Relaxed structures: Ti3Ir3GeSi2

One point defect at a time was put into Ti3Ir3GeSi2: Si vacancy (next to 6 Ir and 3 Ti); Ir-on-Si antisite (next to 6 Ir and 3 Ti). The perfect cell has 27 atoms. Its lattice was held, and the atoms relaxed.

Ti3Ir3GeSi2 (P3), relaxed in PBEsol (VASP):
{"group": "P3", "cell": {"a": 6.329, "c": 3.758}, "sites": [["Ge", "1a", 0, 0, 0.0002], ["Ir", "3d", 0.4222, 0.0805, 0.9999], ["Si", "1b", "1/3", "2/3", 0.0001], ["Si", "1c", "2/3", "1/3", 0.4999], ["Ti", "3d", 0.0917, 0.7504, 0.5001]]}

A neutral Si vacancy (next to 6 Ir and 3 Ti) in Ti3Ir3GeSi2 (P3), 27-atom cell, relaxed in PBEsol (VASP):
{"group": "R3", "cell": {"a": 10.962, "c": 11.275}, "sites": [["Ge", "9b", 0.0011, 0.3337, 0.0002], ["Ir", "9b", 0.0765, 0.9139, 0.6432], ["Ir", "9b", 0.0769, 0.9141, 0.3564], ["Ir", "9b", 0.0779, 0.9138, 0.0002], ["Si", "3a", 0, 0, 0.1795], ["Si", "3a", 0, 0, 0.8208], ["Si", "9b", 0.0017, 0.6678, 0.0001], ["Ti", "9b", 0.1883, 0.8053, 0.8305], ["Ti", "9b", 0.1916, 0.8004, 0.5013], ["Ti", "9b", 0.1932, 0.7998, 0.1681]]}

A neutral Ir-on-Si antisite (next to 6 Ir and 3 Ti) in Ti3Ir3GeSi2 (P3), 27-atom cell, relaxed in PBEsol (VASP):
27
Lattice="3.1644 -5.4809 -3.7584 -6.3289 0 -3.7584 3.1644 5.4809 -3.7584" pbc="T T T"
Ge -0.007 0.04 -11.235
Ti -1.296 -1.47 -9.396
Ti 1.974 -0.28 -9.356
Ti -0.492 1.903 -9.405
Ir -1.56 -3.608 -7.842
Ir 0.813 -2.333 -7.846
Ir -2.428 0.397 -7.848
Si 3.128 -1.802 -7.462
Ge -0.014 0.009 -7.522
Si -0.003 3.649 -7.469
Ir 1.573 1.892 -7.379
Ir 3.874 0.482 -7.269
Ir -2.325 3.201 -7.23
Si -2.963 1.454 -5.769
Ir -0.075 -3.538 -5.679
Ti -1.37 -1.42 -5.694
Ti 1.779 -0.504 -5.664
Ti 2.402 -3.622 -5.63
Ti -4.524 -0.62 -5.58
Ti -0.363 1.866 -5.55
Si 3.016 2.065 -5.455
Ti 1.726 4.249 -5.548
Si 3.136 -1.846 -3.795
Ir -2.409 0.405 -3.781
Ge -0.009 -0.019 -3.731
Ir 0.802 -2.31 -3.607
Ir 1.535 1.877 -3.486
